Relaxed structures from a DFT study of interstitial Si in Te (P3121)

They can include metastable forms and reference structures, such as a clean host or a free molecule. Learned potentials proposed many of the starting structures, and made any amorphous part.

A periodic cell (SiTe54, charge +2), relaxed in r2SCAN+rVV10:
55
Lattice="-13.4167 0 0 -6.7084 -11.6192 0 -6.7084 3.8731 11.8911" pbc="T T T"
Te -14.012 -8.794 0
Te -18.206 -8.577 0.023
Te -11.799 -4.971 0
Te -9.589 -1.077 0.013
Te -8.053 -7.654 1.881
Te -12.223 -7.744 1.994
Te -16.3 -7.531 1.997
Te -9.999 -3.903 1.983
Te -14.448 -3.838 1.984
Te -5.532 -3.826 1.964
Te -12.485 -0.197 1.978
Te -7.776 0.011 1.972
Te -3.382 -0.018 1.979
Si -19.208 -8.984 2.495
Te -18.292 -6.664 3.916
Te -16.241 -2.843 3.94
Te -7.301 -2.793 3.916
Te -9.524 1.037 3.922
Te -13.947 -6.695 3.98
Te -11.751 -2.931 3.957
Te -14.215 0.803 4.037
Te -5.111 1.036 3.957
Te -9.669 -6.688 4.084
Te -7.304 -4.908 5.927
Te -9.561 -1.079 5.93
Te -14.056 -8.878 5.987
Te -9.612 -8.865 5.969
Te -18.395 -8.799 6.012
Te -11.714 -5.013 5.999
Te -16.243 -4.936 5.953
Te -5.115 -1.091 5.957
Te -14.063 -1.252 6.071
Te -21.198 -7.748 7.902
Te -16.615 -7.714 7.938
Te -18.947 -3.85 7.917
Te -9.875 -3.801 7.919
Te -16.74 -0.018 7.948
Te -12.214 0.027 7.944
Te -7.744 0.012 7.907
Te -12.264 -7.786 7.968
Te -14.46 -3.88 7.973
Te -11.712 -2.646 9.771
Te -9.555 1.065 9.839
Te -22.912 -6.752 9.877
Te -14.002 -6.752 9.939
Te -18.478 -6.712 9.871
Te -16.292 -2.881 9.892
Te -20.712 -2.786 9.858
Te -18.5 1.022 9.886
Te -14.042 1.086 9.877
Te -16.462 -5.095 11.758
Te -14.03 -0.996 11.845
Te -7.516 2.653 11.833
Te -9.531 -1.014 11.867
Te -11.842 2.775 11.883

A periodic cell (SiTe54, charge +4), relaxed in r2SCAN+rVV10:
55
Lattice="-13.4167 0 0 -6.7084 -11.6192 0 -6.7084 3.8731 11.8911" pbc="T T T"
Te -9.6 -8.882 0.047
Te -0.699 -1.142 -0.001
Te -11.805 -4.994 0.055
Te -7.305 -5.049 0.054
Te -5.041 -1.131 0.076
Te -18.122 -8.696 0.172
Te -8.159 0.196 1.807
Te -7.836 -7.824 2
Te -5.474 -3.939 2.022
Te -14.478 -3.811 1.999
Te -10.006 -3.835 2.012
Te -12.355 -0.096 1.999
Te -3.208 -0.026 2.032
Te -16.557 -7.488 2.282
Te -12.03 -7.495 2.298
Te -9.588 -6.779 4.004
Te -18.533 -6.592 4.04
Te -7.237 -2.906 3.964
Te -16.254 -2.781 3.955
Te -11.823 -2.752 3.953
Te -14.042 0.99 3.979
Te -5.001 0.995 3.97
Te -9.781 1.151 4.029
Te -13.991 -6.47 4.059
Te -14.13 -8.765 5.884
Te -9.673 -1.084 5.87
Te -22.954 -8.993 6.018
Te -18.541 -8.804 6.03
Te -20.685 -4.945 5.986
Te -16.272 -4.922 6.005
Te -11.751 -4.912 5.972
Te -14.082 -1.169 5.965
Te -18.443 -1.07 5.966
Te -20.986 -7.903 7.866
Te -12.402 -7.756 7.87
Te -9.941 -3.801 7.894
Te -16.588 -0.033 7.935
Te -7.841 0.083 7.856
Te -16.647 -7.761 7.988
Te -14.475 -3.875 7.969
Te -18.879 -3.784 7.959
Te -12.215 -0.094 7.974
Te -23.127 -7.153 9.736
Te -20.723 -2.445 9.665
Te -11.663 -2.66 9.755
Te -18.411 -6.815 9.947
Te -14.011 -6.702 9.929
Te -16.24 -2.862 9.912
Te -18.481 0.961 9.883
Te -9.596 1.121 9.894
Te -13.969 0.915 9.969
Te -20.424 -4.508 11.763
Te -16.619 2.312 11.82
Si -22.499 -5.913 11.889
Te -9.541 -0.991 11.869

A periodic cell (SiTe54), relaxed in r2SCAN+rVV10:
55
Lattice="-13.4167 0 0 -6.7084 -11.6192 0 -6.7084 3.8731 11.8911" pbc="T T T"
Te -14.128 -8.751 0.094
Si -16.364 -8.882 1.464
Te -14.361 -3.718 1.94
Te -7.662 -0.241 1.893
Te -12.259 -0.138 1.942
Te -3.298 -0.055 1.926
Te -7.772 -7.801 1.958
Te -9.981 -3.906 1.983
Te -5.67 -3.833 2.007
Te -12.09 -7.726 2.146
Te -16.561 -6.637 2.502
Te -9.479 1.126 3.597
Te -9.521 -6.765 3.932
Te -16.185 -2.804 3.897
Te -5.05 0.931 3.908
Te -13.99 0.951 3.905
Te -11.726 -2.875 3.951
Te -7.446 -2.76 3.959
Te -13.638 -6.655 4.12
Te -18.886 -6.5 4.11
Te -18.488 -8.745 5.873
Te -16.236 -4.884 5.94
Te -18.512 -1.176 5.925
Te -13.99 -1.117 5.941
Te -9.557 -1.073 5.919
Te -22.994 -8.954 5.954
Te -13.988 -8.86 5.971
Te -11.667 -5.042 6.02
Te -7.489 -4.961 5.977
Te -7.729 -0.062 7.846
Te -21.158 -7.873 7.876
Te -16.744 -7.658 7.866
Te -14.424 -3.87 7.933
Te -16.678 -0.055 7.902
Te -12.127 -0.07 7.882
Te -12.235 -7.81 7.986
Te -19.01 -3.852 7.95
Te -9.918 -3.917 8.019
Te -22.942 -6.813 9.828
Te -18.538 -6.751 9.842
Te -14.118 -6.752 9.826
Te -20.752 -2.684 9.813
Te -13.958 0.966 9.803
Te -9.524 1.067 9.761
Te -16.221 -2.857 9.858
Te -18.451 0.983 9.855
Te -11.691 -3.011 9.975
Te -16.25 2.654 11.831
Te -11.797 2.705 11.832
Te -7.401 2.733 11.818
Te -25.126 -5.285 11.882
Te -16.284 -4.995 11.864
Te -18.475 -1.111 11.887
Te -14.059 -1.108 11.867
Te -9.554 -0.916 11.851

A periodic cell (SiTe54, charge -2), relaxed in r2SCAN+rVV10:
55
Lattice="-13.4167 0 0 -6.7084 -11.6192 0 -6.7084 3.8731 11.8911" pbc="T T T"
Te -18.395 -9.196 0.061
Te -14.311 -8.93 0.145
Si -16.387 -8.951 1.601
Te -10.069 -3.967 1.945
Te -14.304 -3.684 1.931
Te -7.777 -0.346 1.929
Te -3.329 0.023 1.915
Te -7.782 -7.738 1.973
Te -5.665 -3.831 1.989
Te -12.25 -0.137 1.96
Te -12.261 -7.703 2.05
Te -16.481 -6.65 2.507
Te -9.539 1.023 3.691
Te -9.576 -6.667 3.897
Te -16.118 -2.77 3.87
Te -7.48 -2.741 3.913
Te -13.964 1.016 3.889
Te -5.066 1.02 3.891
Te -11.666 -2.892 3.998
Te -18.84 -6.405 4.126
Te -13.623 -6.548 4.166
Te -22.997 -8.902 5.926
Te -18.482 -8.69 5.894
Te -7.505 -5.01 5.93
Te -16.143 -4.867 5.939
Te -18.516 -1.159 5.891
Te -9.628 -1.297 5.97
Te -13.947 -1.102 5.95
Te -14.095 -9.041 6.115
Te -11.707 -5.247 6.064
Te -7.71 0.019 7.812
Te -21.216 -7.831 7.884
Te -16.709 -7.606 7.869
Te -18.945 -3.825 7.87
Te -14.316 -3.844 7.923
Te -16.693 -0.027 7.869
Te -12.119 -0.043 7.892
Te -12.246 -7.826 7.973
Te -9.833 -3.928 8.071
Te -20.628 -2.631 9.726
Te -22.963 -6.761 9.838
Te -14.086 -6.723 9.813
Te -18.533 -6.615 9.799
Te -16.168 -2.825 9.819
Te -18.426 1.017 9.824
Te -13.955 1.006 9.801
Te -9.489 1.093 9.751
Te -11.6 -3.016 10.008
Te -16.238 -4.973 11.838
Te -18.612 -1.314 11.814
Te -9.467 -0.918 11.842
Te -11.801 2.794 11.812
Te -7.386 2.75 11.828
Te -14.044 -1.134 11.856
Te -16.357 2.482 11.861

A periodic cell (SiTe54, charge -1, atomic moments summing to 0.6 μB), relaxed in r2SCAN+rVV10:
55
Lattice="-13.4167 0 0 -6.7084 -11.6192 0 -6.7084 3.8731 11.8911" pbc="T T T"
Te -18.413 -9.19 0.04
Te -14.21 -8.853 0.138
Si -16.378 -8.938 1.545
Te -14.33 -3.695 1.927
Te -7.73 -0.294 1.917
Te -3.308 -0.015 1.919
Te -7.771 -7.751 1.974
Te -10.022 -3.93 1.963
Te -5.662 -3.819 1.986
Te -12.249 -0.14 1.954
Te -12.172 -7.707 2.118
Te -16.525 -6.648 2.489
Te -9.527 1.046 3.666
Te -9.561 -6.712 3.923
Te -16.145 -2.781 3.878
Te -7.467 -2.753 3.925
Te -13.979 0.995 3.894
Te -5.059 0.976 3.895
Te -11.703 -2.89 3.975
Te -18.859 -6.418 4.121
Te -13.646 -6.606 4.155
Te -23.004 -8.941 5.941
Te -18.467 -8.691 5.873
Te -7.512 -4.999 5.938
Te -16.163 -4.859 5.935
Te -18.519 -1.174 5.904
Te -9.606 -1.215 5.948
Te -13.964 -1.091 5.94
Te -14.045 -8.965 6.049
Te -11.695 -5.162 6.051
Te -7.724 -0.001 7.804
Te -21.184 -7.852 7.874
Te -16.717 -7.62 7.871
Te -18.978 -3.831 7.898
Te -14.347 -3.842 7.933
Te -16.689 -0.042 7.882
Te -12.119 -0.038 7.882
Te -12.239 -7.83 7.985
Te -9.879 -3.938 8.043
Te -9.505 1.08 9.746
Te -22.963 -6.799 9.833
Te -18.528 -6.68 9.829
Te -14.103 -6.732 9.826
Te -16.18 -2.833 9.841
Te -20.686 -2.678 9.758
Te -18.45 0.981 9.838
Te -13.957 1 9.792
Te -11.638 -3.027 9.995
Te -14.049 -1.113 11.85
Te -9.519 -0.917 11.84
Te -16.313 2.564 11.845
Te -7.394 2.739 11.821
Te -11.798 2.752 11.823
Te -16.257 -4.969 11.864
Te -18.535 -1.219 11.865

A periodic cell (SiTe54, charge +1, atomic moments summing to 0.6 μB), relaxed in r2SCAN+rVV10:
55
Lattice="-13.4167 0 0 -6.7084 -11.6192 0 -6.7084 3.8731 11.8911" pbc="T T T"
Te -14.029 -1.228 0.024
Te -5.08 -1.17 0.041
Te -18.425 -8.667 0.203
Te -8.335 -7.298 1.794
Te -12.313 -7.738 1.994
Te -16.345 -7.641 1.966
Te -14.441 -3.873 2.006
Te -10.066 -3.849 2.009
Te -5.51 -3.805 1.955
Te -12.131 -0.308 1.974
Te -7.766 -0.012 1.952
Te -3.308 -0.008 1.979
Si -19.676 -8.558 2.471
Te -18.348 -6.804 3.889
Te -7.274 -2.767 3.901
Te -13.772 0.993 3.906
Te -9.488 1.018 3.926
Te -5.065 1.025 3.933
Te -14.049 -6.697 3.982
Te -16.172 -2.838 3.982
Te -11.855 -2.783 3.954
Te -9.879 -6.502 4.184
Te -9.615 -8.801 5.899
Te -7.304 -4.889 5.924
Te -9.537 -1.114 5.925
Te -14.049 -8.907 6.005
Te -11.787 -4.949 6.03
Te -14.058 -1.268 6.026
Te -18.47 -1.11 5.955
Te -18.463 -9.046 6.13
Te -16.183 -4.997 6.066
Te -16.605 -7.797 7.931
Te -21.26 -7.67 7.872
Te -18.944 -3.858 7.91
Te -9.909 -3.815 7.933
Te -12.178 -0.061 7.879
Te -16.672 -0.048 7.912
Te -7.724 -0.021 7.922
Te -12.226 -7.834 7.969
Te -14.404 -3.98 8.046
Te -11.751 -2.666 9.755
Te -13.943 1.133 9.81
Te -13.94 -6.789 9.948
Te -22.97 -6.698 9.855
Te -18.436 -6.744 9.865
Te -16.292 -2.942 9.887
Te -20.729 -2.769 9.851
Te -18.457 1.02 9.852
Te -9.482 1.046 9.869
Te -16.545 -5.194 11.72
Te -14.018 -0.923 11.804
Te -20.769 -4.944 11.881
Te -22.932 -1.071 11.882
Te -18.502 -1.103 11.889
Te -16.242 2.742 11.852

A periodic cell (SiTe54, charge +3, atomic moments summing to 0.6 μB), relaxed in r2SCAN+rVV10:
55
Lattice="-13.4167 0 0 -6.7084 -11.6192 0 -6.7084 3.8731 11.8911" pbc="T T T"
Te -14.085 -8.796 0.007
Te -11.813 -4.961 0.003
Te -16.22 -4.929 0.02
Te -13.987 -1.207 0.023
Te -5.07 -1.14 0.027
Te -18.369 -8.761 0.184
Te -8.37 -7.326 1.794
Te -12.05 -0.267 1.937
Te -16.309 -7.775 2.014
Te -12.312 -7.745 2.001
Te -14.443 -3.878 2.019
Te -10.036 -3.863 2.001
Te -5.532 -3.85 1.981
Te -7.741 -0.057 1.95
Te -3.327 0.006 1.967
Si -19.7 -8.533 2.425
Te -18.362 -6.885 3.946
Te -11.79 -2.783 3.941
Te -7.311 -2.783 3.912
Te -13.779 0.981 3.865
Te -9.465 0.966 3.932
Te -5.099 1.03 3.919
Te -14.056 -6.714 3.981
Te -16.208 -2.805 3.966
Te -9.911 -6.482 4.208
Te -9.633 -8.797 5.885
Te -7.334 -4.889 5.931
Te -5.102 -1.093 5.937
Te -14.045 -8.902 6
Te -16.208 -4.884 5.993
Te -11.778 -4.918 6.03
Te -13.958 -1.175 6.045
Te -9.514 -1.126 5.957
Te -18.382 -8.982 6.077
Te -16.548 -7.796 7.94
Te -12.205 -7.816 7.946
Te -21.273 -7.702 7.854
Te -18.988 -3.848 7.912
Te -12.146 -0.067 7.945
Te -16.719 -0.03 7.898
Te -7.7 -0.029 7.934
Te -14.46 -3.873 7.998
Te -9.916 -3.822 7.968
Te -18.438 -6.756 9.849
Te -11.749 -2.718 9.831
Te -13.96 1.116 9.829
Te -22.966 -6.768 9.858
Te -13.92 -6.806 9.945
Te -16.354 -2.869 9.866
Te -20.762 -2.761 9.864
Te -18.476 1.017 9.861
Te -9.473 1.025 9.894
Te -16.575 -5.136 11.651
Te -14.01 -0.938 11.82
Te -16.243 2.699 11.864

A periodic cell (SiTe54, charge +3, atomic moments summing to 0.6 μB), relaxed in r2SCAN+rVV10:
55
Lattice="-13.4167 0 0 -6.7084 -11.6192 0 -6.7084 3.8731 11.8911" pbc="T T T"
Si -18.462 -10.921 0.026
Te -13.95 -8.77 0.026
Te -11.769 -5.051 0.036
Te -16.279 -5.036 0.007
Te -18.251 -8.399 0.069
Te -14.258 -1.647 0.118
Te -12.124 -7.761 1.986
Te -7.802 -7.768 1.961
Te -9.972 -3.896 1.964
Te -5.475 -3.853 1.973
Te -3.336 -0.039 1.962
Te -14.479 -4.007 2.053
Te -7.639 0.124 2.06
Te -16.402 -7.596 2.162
Te -12.47 -0.452 2.225
Te -9.512 -6.695 3.904
Te -7.244 -2.819 3.917
Te -5.087 1.012 3.908
Te -9.444 1.122 3.938
Te -13.896 -6.728 3.987
Te -18.383 -6.627 3.955
Te -11.694 -3.032 4.023
Te -16.258 -2.846 3.995
Te -14.158 1.065 4.08
Te -22.908 -8.88 5.875
Te -20.682 -4.926 5.912
Te -18.506 -1.158 5.939
Te -9.514 -1.025 5.935
Te -13.987 -8.925 6.017
Te -18.432 -8.797 5.957
Te -11.716 -5.084 6.037
Te -16.27 -4.995 5.998
Te -14.116 -1.181 5.953
Te -21.03 -7.742 7.822
Te -9.857 -3.754 7.838
Te -12.07 -7.857 7.893
Te -18.881 -3.851 7.929
Te -16.695 -0.053 7.913
Te -12.186 0.02 7.853
Te -7.653 -0.005 7.926
Te -16.693 -7.703 7.956
Te -14.484 -3.876 7.96
Te -22.749 -6.482 9.636
Te -11.665 -2.492 9.617
Te -18.489 -6.689 9.871
Te -20.64 -2.798 9.875
Te -16.245 -2.803 9.878
Te -18.459 0.907 9.884
Te -13.98 1.014 9.882
Te -9.453 1.026 9.885
Te -13.667 -6.943 10.062
Te -16.266 3.107 11.75
Te -16.26 -4.958 11.865
Te -13.995 -1.053 11.864
Te -11.802 2.78 11.876

A periodic cell (SiTe54, charge +3, atomic moments summing to 0.6 μB), relaxed in r2SCAN+rVV10:
55
Lattice="-13.4167 0 0 -6.7084 -11.6192 0 -6.7084 3.8731 11.8911" pbc="T T T"
Te -13.92 -8.834 0.008
Te -5.098 -8.805 0
Te -11.684 -4.885 0.021
Te -7.293 -4.907 0.036
Te -9.462 -8.76 0.082
Te -5.122 -1.045 0.142
Te -16.739 -7.723 1.942
Te -12.079 -7.649 1.925
Te -7.634 -7.69 2.028
Te -9.848 -3.855 1.998
Te -14.431 -3.792 1.995
Te -5.486 -3.838 2.037
Te -3.044 -0.083 1.985
Te -12.245 -0.004 1.974
Te -7.843 -0.017 1.981
Te -13.985 -6.386 3.693
Te -9.929 0.852 3.789
Te -18.423 -6.708 3.991
Te -9.43 -6.718 3.977
Te -16.205 -2.772 4
Te -11.715 -2.821 3.956
Te -7.24 -2.821 3.986
Te -4.698 0.96 3.984
Te -13.962 1.106 3.997
Te -14.177 -9.084 4.818
Te -9.825 -1.235 5.838
Te -18.477 -8.862 5.938
Te -16.166 -4.903 5.94
Te -22.816 -8.81 6.015
Te -20.675 -4.949 5.976
Te -11.807 -4.925 5.951
Te -14.023 -1.059 5.984
Te -18.374 -1.038 6.027
Si -14.572 -8.974 7.258
Te -18.864 -3.868 7.947
Te -10.014 -3.803 7.918
Te -12.488 -7.766 8.015
Te -21.074 -7.678 8.004
Te -16.735 -7.711 7.982
Te -14.396 -3.807 7.967
Te -16.525 0.011 8
Te -12.249 0.036 7.966
Te -7.972 0.144 7.979
Te -22.903 -6.701 9.889
Te -20.593 -2.842 9.884
Te -16.168 -2.762 9.91
Te -11.769 -2.764 9.889
Te -18.359 1.047 9.911
Te -13.992 1.112 9.93
Te -14.1 -6.57 10.053
Te -9.755 1.106 10.055
Te -18.6 -6.572 10.233
Te -7.341 2.809 11.809
Te -9.608 -1.077 11.885
Te -16.269 2.761 11.862

A periodic cell (SiTe54, charge +2), relaxed in r2SCAN+rVV10:
55
Lattice="-13.4167 0 0 -6.7084 -11.6192 0 -6.7084 3.8731 11.8911" pbc="T T T"
Te -9.511 -8.878 0.034
Te -2.919 -4.952 0.001
Te -7.265 -4.941 0.039
Te -5.113 -1.08 0.017
Te -7.413 -7.993 1.73
Te -12.226 -0.067 1.944
Te -7.782 0.054 1.943
Te -16.698 -7.77 1.983
Te -12.473 -7.627 1.994
Te -14.561 -3.861 1.987
Te -10.19 -3.887 2
Te -5.478 -3.842 2.017
Te -3.296 -0.023 1.996
Si -11.015 -5.909 3.507
Te -14.376 -6.726 3.94
Te -7.265 -2.808 3.945
Te -11.92 -2.557 3.927
Te -13.981 0.954 3.929
Te -9.571 1.043 3.913
Te -5.077 1.022 3.938
Te -18.433 -6.727 3.952
Te -16.272 -2.825 3.961
Te -8.801 -6.964 4.123
Te -11.768 -4.827 5.791
Te -14.168 -8.867 5.931
Te -5.141 -1.068 5.925
Te -9.569 -1.044 5.946
Te -18.519 -8.832 5.981
Te -16.327 -4.948 5.985
Te -20.584 -4.835 6.039
Te -14.009 -1.11 5.954
Te -22.97 -9.089 6.095
Te -21.131 -7.834 7.948
Te -12.34 -7.753 7.859
Te -16.741 0.031 7.948
Te -7.787 0.041 7.934
Te -16.717 -7.745 7.964
Te -14.463 -3.898 7.956
Te -18.877 -3.765 8.026
Te -9.896 -3.808 7.997
Te -12.171 -0.001 7.956
Te -23.013 -6.726 9.792
Te -14.09 -6.748 9.848
Te -11.766 -2.769 9.845
Te -18.518 -6.707 9.906
Te -16.132 -2.886 9.942
Te -20.803 -2.817 9.9
Te -13.976 1 9.915
Te -18.582 1.098 9.871
Te -9.584 1.055 9.875
Te -18.717 -1.115 11.737
Te -20.902 -5.048 11.815
Te -11.811 -4.942 11.814
Te -16.295 2.864 11.83
Te -7.394 2.742 11.851

A periodic cell (SiTe54, charge +2), relaxed in r2SCAN+rVV10:
55
Lattice="-13.4167 0 0 -6.7084 -11.6192 0 -6.7084 3.8731 11.8911" pbc="T T T"
Te -9.554 -8.796 0.022
Te -13.964 -8.743 0.021
Te -16.254 -4.992 0.024
Te -11.74 -5.02 0.046
Te -5.124 -1.005 0.023
Te -9.412 -0.874 0.169
Te -12.849 0.487 1.79
Te -16.727 -7.687 1.971
Te -12.175 -7.699 2.026
Te -7.803 -7.687 2.035
Te -9.813 -4.119 1.979
Te -5.494 -3.889 1.968
Te -14.503 -3.844 1.981
Te -3.356 0.048 2.028
Te -7.363 0.073 2.016
Si -10.735 -0.717 2.401
Te -18.48 -6.629 3.929
Te -7.208 -2.856 3.945
Te -16.263 -2.83 3.945
Te -11.477 -2.806 3.888
Te -9.408 0.966 3.932
Te -13.94 -6.623 3.965
Te -9.574 -6.607 3.974
Te -5.091 1.088 4.007
Te -14.358 1.278 4.211
Te -18.516 -8.741 5.947
Te -14.113 -1.035 5.9
Te -13.937 -8.706 6.022
Te -20.688 -4.954 5.963
Te -16.255 -4.956 5.965
Te -11.765 -4.961 6.003
Te -18.496 -1.117 6.03
Te -22.944 -8.752 6.05
Te -9.421 -1.155 6.07
Te -16.735 -7.697 7.928
Te -14.452 -3.882 7.92
Te -9.915 -3.875 7.908
Te -7.587 0.003 7.945
Te -12.326 0.085 7.867
Te -12.179 -7.733 8.019
Te -21.074 -7.638 7.978
Te -18.87 -3.857 7.952
Te -16.662 -0.045 7.986
Te -22.915 -6.482 9.805
Te -11.711 -2.703 9.821
Te -9.487 1.028 9.846
Te -14.082 -6.758 9.872
Te -18.502 -6.59 9.874
Te -20.635 -2.785 9.902
Te -16.215 -2.829 9.877
Te -14.003 1.029 9.876
Te -18.363 0.994 9.978
Te -7.626 2.604 11.677
Te -11.812 -4.765 11.813
Te -13.987 -1.13 11.878

A periodic cell (SiTe54, charge +1, atomic moments summing to 0.6 μB), relaxed in r2SCAN+rVV10:
55
Lattice="-13.4167 0 0 -6.7084 -11.6192 0 -6.7084 3.8731 11.8911" pbc="T T T"
Te -11.856 -4.995 0.002
Te -7.429 -4.927 0.018
Te -9.562 -1.133 0.044
Te -14.054 -8.824 0.051
Te -16.267 -4.965 0.051
Te -11.884 -0.148 1.812
Te -7.73 -7.329 1.854
Te -3.609 -0.226 1.914
Te -16.704 -7.735 2.032
Te -12.265 -7.74 2.021
Te -14.517 -3.864 2.031
Te -5.577 -3.87 2.017
Te -10.022 -3.838 1.982
Te -7.732 -0.009 2.051
Te -21.017 -10.498 2.808
Te -9.498 -6.455 3.794
Te -18.497 -6.74 3.949
Te -11.764 -2.775 3.943
Te -14.002 -6.699 3.98
Te -16.305 -2.907 3.996
Te -7.325 -2.825 3.97
Te -5.128 0.949 3.966
Te -9.508 1.035 3.982
Si -13.955 1.518 5.202
Te -22.775 -8.744 5.932
Te -11.777 -4.908 5.944
Te -18.521 -8.867 6.018
Te -14.029 -8.808 5.999
Te -16.27 -5.036 6.024
Te -20.744 -4.935 5.98
Te -5.179 -1.16 5.993
Te -9.564 -1.069 6.008
Te -13.946 -0.844 6.095
Te -12.153 -7.778 7.941
Te -14.446 -3.911 7.932
Te -16.715 -0.072 7.934
Te -18.947 -3.865 7.968
Te -9.977 -3.845 7.953
Te -7.727 0.015 7.97
Te -21.038 -7.631 8.075
Te -12.125 0.107 8.113
Te -16.561 -7.649 8.162
Te -14.144 1.075 9.837
Te -13.852 -6.724 9.914
Te -22.915 -6.638 9.907
Te -20.714 -2.82 9.917
Te -16.242 -2.848 9.855
Te -11.742 -2.846 9.923
Te -18.476 0.972 9.886
Te -9.486 1.074 9.941
Te -18.479 -6.702 9.961
Te -12.093 2.635 11.84
Te -20.589 2.74 11.83
Te -25.174 -4.974 11.884
Te -16.222 -4.867 11.871

A periodic cell (SiTe54, charge +1, atomic moments summing to 0.6 μB), relaxed in r2SCAN+rVV10:
55
Lattice="-13.4167 0 0 -6.7084 -11.6192 0 -6.7084 3.8731 11.8911" pbc="T T T"
Te -9.548 -8.849 0.031
Te -5.12 -1.151 0.002
Te -13.952 -8.879 0.061
Te -11.819 -5.151 0.072
Te -9.541 -1.274 0.162
Te -16.7 -7.735 1.917
Te -7.695 -7.7 1.925
Te -14.45 -3.921 1.935
Te -9.947 -3.919 1.908
Te -5.511 -3.882 1.914
Te -12.285 0.069 1.913
Te -3.315 -0.088 1.978
Te -7.686 -0.029 1.951
Te -12.168 -7.859 2.051
Te -18.49 -6.65 3.84
Te -9.508 -6.553 3.764
Te -11.715 -2.731 3.826
Te -14.02 -6.816 3.909
Te -16.232 -2.85 3.867
Te -7.256 -2.806 3.871
Te -9.475 1.027 3.896
Te -14.039 1.056 3.868
Te -5.012 0.968 3.958
Te -14.254 -9.031 5.779
Te -11.75 -4.786 5.81
Te -18.521 -8.803 5.879
Te -16.265 -4.977 5.891
Te -7.278 -4.932 5.88
Te -18.518 -1.213 5.933
Te -14.02 -1.107 5.869
Te -9.527 -1.124 5.947
Te -22.837 -8.663 6.096
Te -12.755 -7.302 7.713
Te -9.963 -3.792 7.848
Te -16.76 -7.745 7.885
Te -20.795 -7.609 7.875
Te -18.911 -3.864 7.896
Te -14.524 -3.869 7.899
Te -16.634 -0.307 7.882
Te -12.252 0.005 7.853
Te -7.763 0.003 7.907
Si -24.124 -8.608 8.392
Te -22.812 -6.798 9.792
Te -16.305 -2.825 9.85
Te -11.745 -2.794 9.793
Te -18.266 0.966 9.847
Te -13.978 1.036 9.815
Te -9.529 1.044 9.849
Te -18.49 -6.695 9.87
Te -20.639 -2.85 9.89
Te -14.301 -6.558 10.083
Te -11.771 -4.9 11.83
Te -14.028 -1.101 11.811
Te -7.353 2.803 11.85
Te -22.951 -1.098 11.854

A periodic cell (SiTe54, charge +3, atomic moments summing to 0.6 μB), relaxed in r2SCAN+rVV10:
55
Lattice="-13.4167 0 0 -6.7084 -11.6192 0 -6.7084 3.8731 11.8911" pbc="T T T"
Te -14.052 -8.831 0.045
Te -16.262 -5.004 0.048
Te -11.871 -5.044 0.001
Te -9.584 -1.114 0.039
Te -11.948 -0.111 1.713
Te -7.712 -7.379 1.825
Te -3.565 -0.186 1.944
Te -12.278 -7.765 2.014
Te -16.672 -7.739 2.033
Te -14.496 -3.874 2.022
Te -10.03 -3.917 1.995
Te -5.548 -3.896 2.019
Te -7.75 -0.037 2.046
Te -20.972 -10.313 2.918
Te -9.516 -6.442 3.821
Te -18.485 -6.701 3.922
Te -14.039 -6.717 3.951
Te -16.278 -2.869 3.978
Te -11.768 -2.846 3.957
Te -7.321 -2.833 3.965
Te -5.131 0.944 3.985
Te -9.537 0.974 3.963
Si -13.902 1.616 5.332
Te -11.762 -4.958 5.933
Te -14.071 -8.854 5.967
Te -18.395 -8.815 6.006
Te -22.746 -8.695 5.992
Te -16.259 -4.975 5.986
Te -20.717 -4.931 5.973
Te -18.604 -1.188 5.987
Te -9.559 -1.113 6.006
Te -13.911 -0.793 6.094
Te -12.297 -7.802 7.9
Te -14.468 -3.862 7.903
Te -9.941 -3.881 7.94
Te -16.755 -0.09 7.933
Te -18.929 -3.881 7.969
Te -7.718 -0.036 7.958
Te -21.062 -7.613 8.098
Te -12.062 0.097 8.119
Te -16.546 -7.639 8.235
Te -16.248 -2.801 9.839
Te -14.071 1.091 9.84
Te -14.063 -6.736 9.874
Te -22.986 -6.617 9.895
Te -20.726 -2.833 9.899
Te -11.724 -2.829 9.888
Te -18.505 0.94 9.9
Te -18.466 -6.661 10.027
Te -9.492 0.997 9.958
Te -25.137 -4.921 11.848
Te -16.243 -4.875 11.847
Te -14.08 -1.044 11.889
Te -20.671 2.7 11.859
Te -12.021 2.656 11.872
